Relaxed structures: LiNbO3

Hydrostatic pressure was applied to LiNbO3. The atoms and the lattice relaxed at each pressure.

LiNbO3 (R-3c), at 12 GPa, relaxed in PBEsol (VASP):
{"group": "R-3c", "cell": {"a": 5.074, "c": 13.317}, "sites": [["Li", "6a", 0, 0, 0.25], ["Nb", "6b", 0, 0, 0], ["O", "18e", 0, 0.3694, 0.25]]}
